Relaxed structures: CdZnS2

One point defect at a time was put into CdZnS2: Cd-on-S antisite; Cd-on-Zn antisite; Zn-on-Cd antisite. The perfect cell has 32 atoms. Its lattice was held, and the atoms relaxed.

A neutral Cd-on-S antisite in CdZnS2 (P-4m2), 32-atom cell, relaxed in r2SCAN (VASP):
{"group": "Fmm2", "cell": {"a": 15.826, "b": 15.826, "c": 11.419}, "sites": [["Cd", "4a", 0, 0, 0.4519], ["Cd", "8c", 0, 0.091, 0.659], ["Cd", "8c", 0, 0.1365, 0.1145], ["Cd", "16e", 0.2374, 0.1274, 0.6223], ["S", "4a", 0, 0, 0.9948], ["S", "8b", 0.25, 0.25, 0.4856], ["S", "8c", 0, 0.2256, 0.4973], ["S", "8d", 0.2374, 0, 0.4861], ["S", "16e", 0.1273, 0.1269, 0.7818], ["S", "16e", 0.1295, 0.1312, 0.2463], ["Zn", "8d", 0.1297, 0, 0.8894], ["Zn", "8d", 0.137, 0, 0.3309], ["Zn", "16e", 0.122, 0.244, 0.3816]]}

A neutral Cd-on-S antisite in CdZnS2 (P-4m2), 32-atom cell, relaxed in PBE (GPAW):
{"group": "Fmm2", "cell": {"a": 15.971, "b": 15.971, "c": 11.474}, "sites": [["Cd", "4a", 0, 0, 0.4484], ["Cd", "8c", 0, 0.0908, 0.6581], ["Cd", "8c", 0, 0.1349, 0.1158], ["Cd", "16e", 0.2394, 0.1279, 0.6225], ["S", "4a", 0, 0, 0.9944], ["S", "8b", 0.25, 0.25, 0.486], ["S", "8c", 0, 0.2283, 0.498], ["S", "8d", 0.2404, 0, 0.488], ["S", "16e", 0.1277, 0.1268, 0.7789], ["S", "16e", 0.1289, 0.1307, 0.2477], ["Zn", "8d", 0.1287, 0, 0.8872], ["Zn", "8d", 0.1405, 0, 0.3341], ["Zn", "16e", 0.1218, 0.2451, 0.3816]]}

A neutral Cd-on-Zn antisite in CdZnS2 (P-4m2), 32-atom cell, relaxed in r2SCAN (VASP):
{"group": "I-42m", "cell": {"a": 11.191, "c": 11.419}, "sites": [["Cd", "2a", 0, 0, 0], ["Cd", "16j", 0.001, 0.253, 0.7479], ["S", "8i", 0.1232, 0.1232, 0.6127], ["S", "8i", 0.1342, 0.1342, 0.12], ["S", "16j", 0.1244, 0.3746, 0.8896], ["Zn", "2b", 0, 0, 0.5], ["Zn", "4c", 0, 0.5, 0], ["Zn", "8i", 0.2467, 0.2467, 0.5004]]}

A neutral Cd-on-Zn antisite in CdZnS2 (P-4m2), 32-atom cell, relaxed in PBE (GPAW):
{"group": "I-42m", "cell": {"a": 11.293, "c": 11.474}, "sites": [["Cd", "2a", 0, 0, 0], ["Cd", "16j", 0.0007, 0.2527, 0.7481], ["S", "8i", 0.1234, 0.1234, 0.6135], ["S", "8i", 0.1335, 0.1335, 0.1202], ["S", "16j", 0.1243, 0.3746, 0.8886], ["Zn", "2b", 0, 0, 0.5], ["Zn", "4c", 0, 0.5, 0], ["Zn", "8i", 0.2469, 0.2469, 0.5004]]}

A neutral Zn-on-Cd antisite in CdZnS2 (P-4m2), 32-atom cell, relaxed in r2SCAN (VASP):
{"group": "I-42m", "cell": {"a": 11.191, "c": 11.419}, "sites": [["Cd", "2b", 0, 0, 0.5], ["Cd", "4c", 0, 0.5, 0], ["Cd", "8i", 0.2482, 0.2482, 0.0005], ["S", "8i", 0.1171, 0.1171, 0.129], ["S", "8i", 0.1258, 0.1258, 0.6381], ["S", "16j", 0.124, 0.373, 0.3606], ["Zn", "2a", 0, 0, 0], ["Zn", "16j", 0.0007, 0.2476, 0.7534]]}

A neutral Zn-on-Cd antisite in CdZnS2 (P-4m2), 32-atom cell, relaxed in PBE (GPAW):
{"group": "I-42m", "cell": {"a": 11.293, "c": 11.474}, "sites": [["Cd", "2b", 0, 0, 0.5], ["Cd", "4c", 0, 0.5, 0], ["Cd", "8i", 0.2482, 0.2482, 0.0003], ["S", "8i", 0.1176, 0.1176, 0.1288], ["S", "8i", 0.1258, 0.1258, 0.6371], ["S", "16j", 0.1241, 0.3733, 0.3615], ["Zn", "2a", 0, 0, 0], ["Zn", "16j", 0.0006, 0.2477, 0.753]]}
